Ni2Cu4Al9 (P-3m1)

The starting structure is that of Cu2Al3 (P-3m1), with 1/3 of the Cu replaced by Ni in one ordered arrangement.

r2SCAN: meta-GGA DFT (VASP), gave the structure
HSE06: hybrid DFT (VASP), at the r2SCAN geometry
PET-OMat-S: machine-learned potential, relaxed for itself

Computing times, on virtual CPUs of a shared Intel Xeon server
Method | k-points | One run
r2SCAN (VASP) | 9×9×2 | not given
r2SCAN (GPAW) | 9×9×2 | 4.9 min on 8 CPUs
SCAN (GPAW) | 9×9×2 | 4.5 min on 8 CPUs
MS-PBEl (VASP) | 9×9×2 | not given
HSE06 (VASP) | 8×8×2 | not given
PET-OMat-S | n/a | under 1 s on 1 CPU
One run is the wall time to compute the 15-atom cell from scratch, at fixed geometry with those k-points, plus any analysis of its bands, orbitals and charges, which differs between methods. HSE06 (VASP) takes its exact exchange from every second k-point along each axis.

The properties listed below are for a state with no moment on Ni. HSE06 tends to make a metal's bands too wide and its moments too large, so a GGA is often nearer to measurement. The density of states is a broadened average over interpolated bands, and can be 20% or more from the value at the Fermi level itself.

data_Ni2Cu4Al9
_symmetry_space_group_name_H-M 'P-3m1'
_symmetry_Int_Tables_number 164
_cell_length_a 4.085
_cell_length_b 4.085
_cell_length_c 14.68
_cell_angle_alpha 90
_cell_angle_beta 90
_cell_angle_gamma 120
loop_
_atom_site_label
_atom_site_fract_x
_atom_site_fract_y
_atom_site_fract_z
Al1 0 0 0.3486
Al2 0.6667 0.3333 0.2196
Al3 0.3333 0.6667 0.12
Al4 0 0 0
Al5 0.3333 0.6667 0.4536
Ni1 0.6667 0.3333 0.3823
Cu1 0.6667 0.3333 0.0519
Cu2 0.3333 0.6667 0.2855

At 0 K, PET-OMat-S finds no imaginary vibration in a supercell of 60 atoms.

Method | Formation energy (eV/atom) | Volume per atom (Å³) | Bulk modulus (GPa) | Density of states within 0.4 eV of E_F (states/eV per atom)
r2SCAN | −0.373 | 14.15 | n/a | 0.22
HSE06 | n/a | n/a | n/a | 0.18
PET-OMat-S | −0.347 | 14.45 | 114 | n/a

It has no band gap in r2SCAN, and the states at the Fermi level are mainly Ni d, Al p and Cu d. It has none in HSE06 either. The force field EAM disagrees on the volume per atom, giving 15.89 Å³.